Ca2MnGaO5 (Cc)

The starting structure is Materials Project mp-21470.

VASP relaxed the atoms and the lattice in PBE+U, with PBE PAW potentials (O, Ca_pv, Mn_pv, Ga_d), a 520 eV cutoff, Gaussian smearing of 0.05 eV, U = 3.9 eV on Mn d and 4×4×5 k-points along the computed cell's own vectors. r2SCAN was run once at that geometry, with no U, from the same starting spins. The spins are collinear and spin–orbit coupling is left out, so no moment has an orbital part. An atom's moment is the part within a sphere round it, so the atoms' moments needn't add up to the cell's. In a test, such moments on V to Ni lay typically 0.2 to 0.4 μB from measured ordered moments. In a test, a search of spin orders like the one below ended with antiparallel spins for three in four known antiferromagnets, and with parallel ones for seven in eight ferromagnets.

Computing times, on virtual CPUs of a shared Intel Xeon server
Method | k-points | Work | Runs | Total CPU time
PBE+U (VASP) | 4×4×5 | 1 cell of 18 atoms, relaxed | 5 | 2.3 h
r2SCAN (VASP) | 4×4×5 | 1 cell of 18 atoms, fixed geometry | 1 | 59 min
A total includes any relaxation, mostly from another method's geometry, and further runs for band edges, spin states, other properties or references, whose cells and meshes can differ.

The relaxed crystal lies within 0.1 Å of the higher symmetry Ima2. In a test of crystals so near a higher symmetry, about one in twenty had stopped over 1 meV per atom short of its minimum. In a metal, r2SCAN tends to overstate moments. The PBE+U formation energy is against the pure elements, each relaxed by the same method but with no U on Mn. It includes the fitted corrections of Wang et al. (2021) that the Materials Project uses: −0.687 eV for each O and −1.668 eV for each Mn. In a test on known compounds, such values lay typically 0.05 eV per atom from measured enthalpies, and over 0.18 in one case of ten. It doesn't show whether the crystal is stable against other compounds.

Net spin moment of the 18-atom cell: PBE+U gives 8.00 μB, r2SCAN gives 8.00 μB
Formation energy: PBE+U gives −2.724 eV/atom
Volume: PBE+U gives 12.69 Å³ per atom

In PBE+U the state given has parallel spins, and no gap or one of under 0.1 eV. Its spins started with sizes of 5 μB on Mn. The crystal was first relaxed from a start with parallel spins, and one other pattern of signs was then tried at that geometry. The first state is the one given. The other had antiparallel spins that cancel, and lay 56 meV per atom of Mn above it. An order that wasn't tried may lie lower. The relaxation kept the symmetry of the atoms and their starting spins. Any distortions of under 0.02 Å were then averaged out.

The crystal is monoclinic (Cc). Its 18-atom cell in POSCAR format:
Ca2MnGaO5
1.0
7.9995 -2.8135 0.0113
7.9995 2.8135 0.0113
-1.8233 0 5.0715
O Ca Mn Ga
10 4 2 2
Direct
0.1279 0.8721 0.3689
0.8721 0.1279 0.8689
0.2201 0.5685 0.6992
0.78 0.4315 0.4104
0.5685 0.2201 0.1992
0.4315 0.78 0.9104
0.2385 0.2324 0.7478
0.7586 0.7705 0.7743
0.7705 0.7586 0.2743
0.2324 0.2385 0.2478
0.4185 0.8622 0.3897
0.5816 0.1378 0.6084
0.8622 0.4185 0.8897
0.1378 0.5816 0.1084
0.5 0 0.0128
0 0.5 0.5128
0.1832 0.8168 0.7226
0.8168 0.1832 0.2226

Spin moments in μB, in the same order of atoms:
PBE+U: 0.00 0.00 0.01 0.01 0.01 0.01 −0.03 −0.03 −0.03 −0.03 0.00 0.00 0.00 0.00 3.89 3.89 0.01 0.01
r2SCAN: 0.00 0.00 0.02 0.02 0.02 0.02 0.02 0.02 0.02 0.02 0.00 0.00 0.00 0.00 3.75 3.75 0.02 0.02